Relaxed structures: LiTaO3

Biaxial strain was applied to LiTaO3 in the (10-10) plane. Positive strain is tensile. The atoms and the rest of the lattice relaxed, so that the only stress is the imposed one.

LiTaO3 (R3c), -1.6% biaxial strain in the (10-10) plane, relaxed in r2SCAN:
{"group": "Cc", "cell": {"a": 8.984, "b": 5.054, "c": 5.434, "beta": 123.58}, "sites": [["Li", "4a", 0.2483, 0.2481, 0.4935], ["O", "4a", 0.1128, 0.056, 0.6373], ["O", "4a", 0.2894, 0.3791, 0.1331], ["O", "4a", 0.484, 0.0736, 0.6336], ["Ta", "4a", 0.0284, 0.2479, 0.8412]]}

LiTaO3 (R3c), -1.6% biaxial strain in the (10-10) plane, relaxed in PBEsol:
{"group": "Cc", "cell": {"a": 8.992, "b": 5.057, "c": 5.428, "beta": 123.67}, "sites": [["Li", "4a", 0.2488, 0.2481, 0.4949], ["O", "4a", 0.1122, 0.0557, 0.6365], ["O", "4a", 0.2889, 0.3781, 0.1322], ["O", "4a", 0.4843, 0.0733, 0.6328], ["Ta", "4a", 0.0287, 0.2478, 0.8424]]}

LiTaO3 (R3c), -0.8% biaxial strain in the (10-10) plane, relaxed in r2SCAN:
{"group": "Cc", "cell": {"a": 8.939, "b": 5.096, "c": 5.453, "beta": 123.19}, "sites": [["Li", "4a", 0.2479, 0.2492, 0.4931], ["O", "4a", 0.1113, 0.0552, 0.636], ["O", "4a", 0.2896, 0.3769, 0.1339], ["O", "4a", 0.4846, 0.0719, 0.6342], ["Ta", "4a", 0.0295, 0.249, 0.8415]]}

LiTaO3 (R3c), -0.8% biaxial strain in the (10-10) plane, relaxed in PBEsol:
{"group": "Cc", "cell": {"a": 8.945, "b": 5.099, "c": 5.446, "beta": 123.27}, "sites": [["Li", "4a", 0.2484, 0.2492, 0.4943], ["O", "4a", 0.1106, 0.0548, 0.6351], ["O", "4a", 0.2891, 0.3759, 0.133], ["O", "4a", 0.4848, 0.0716, 0.6334], ["Ta", "4a", 0.0299, 0.249, 0.8429]]}

LiTaO3 (R3c), +0.8% biaxial strain in the (10-10) plane, relaxed in r2SCAN:
{"group": "Cc", "cell": {"a": 8.857, "b": 5.178, "c": 5.495, "beta": 122.45}, "sites": [["Li", "4a", 0.2531, 0.2505, 0.5086], ["O", "4a", 0.0141, 0.0682, 0.3643], ["O", "4a", 0.21, 0.3724, 0.8639], ["O", "4a", 0.3914, 0.0541, 0.3658], ["Ta", "4a", 0.4685, 0.251, 0.1587]]}

LiTaO3 (R3c), +0.8% biaxial strain in the (10-10) plane, relaxed in PBEsol:
{"group": "Cc", "cell": {"a": 8.862, "b": 5.181, "c": 5.487, "beta": 122.51}, "sites": [["Li", "4a", 0.2528, 0.2505, 0.5075], ["O", "4a", 0.0138, 0.0679, 0.3653], ["O", "4a", 0.2104, 0.3714, 0.8648], ["O", "4a", 0.3922, 0.0532, 0.3668], ["Ta", "4a", 0.468, 0.251, 0.157]]}

LiTaO3 (R3c), +1.6% biaxial strain in the (10-10) plane, relaxed in r2SCAN:
{"group": "Cc", "cell": {"a": 8.821, "b": 5.219, "c": 5.518, "beta": 122.12}, "sites": [["Li", "4a", 0.2538, 0.2506, 0.5101], ["O", "4a", 0.0133, 0.0664, 0.3634], ["O", "4a", 0.2098, 0.3699, 0.8625], ["O", "4a", 0.3925, 0.0537, 0.3663], ["Ta", "4a", 0.4677, 0.2519, 0.159]]}

LiTaO3 (R3c), +1.6% biaxial strain in the (10-10) plane, relaxed in PBEsol:
{"group": "Cc", "cell": {"a": 8.824, "b": 5.222, "c": 5.508, "beta": 122.15}, "sites": [["Li", "4a", 0.2535, 0.2505, 0.509], ["O", "4a", 0.013, 0.066, 0.3645], ["O", "4a", 0.2101, 0.3689, 0.8635], ["O", "4a", 0.3934, 0.0525, 0.3673], ["Ta", "4a", 0.4671, 0.2518, 0.1571]]}

LiTaO3 (R3c), +1.6% biaxial strain in the (10-10) plane, other dimensions held, relaxed in r2SCAN:
{"group": "Cc", "cell": {"a": 8.897, "b": 5.219, "c": 5.535, "beta": 122.4}, "sites": [["Li", "4a", 0.2535, 0.2503, 0.5097], ["O", "4a", 0.0122, 0.0655, 0.3638], ["O", "4a", 0.2096, 0.3681, 0.8631], ["O", "4a", 0.3935, 0.0528, 0.3655], ["Ta", "4a", 0.4683, 0.2514, 0.1592]]}

LiTaO3 (R3c), +1.6% biaxial strain in the (10-10) plane, other dimensions held, relaxed in PBEsol:
{"group": "Cc", "cell": {"a": 8.902, "b": 5.222, "c": 5.528, "beta": 122.47}, "sites": [["Li", "4a", 0.2532, 0.2501, 0.5087], ["O", "4a", 0.0118, 0.065, 0.3649], ["O", "4a", 0.21, 0.3669, 0.864], ["O", "4a", 0.3944, 0.0517, 0.3664], ["Ta", "4a", 0.4677, 0.2513, 0.1574]]}
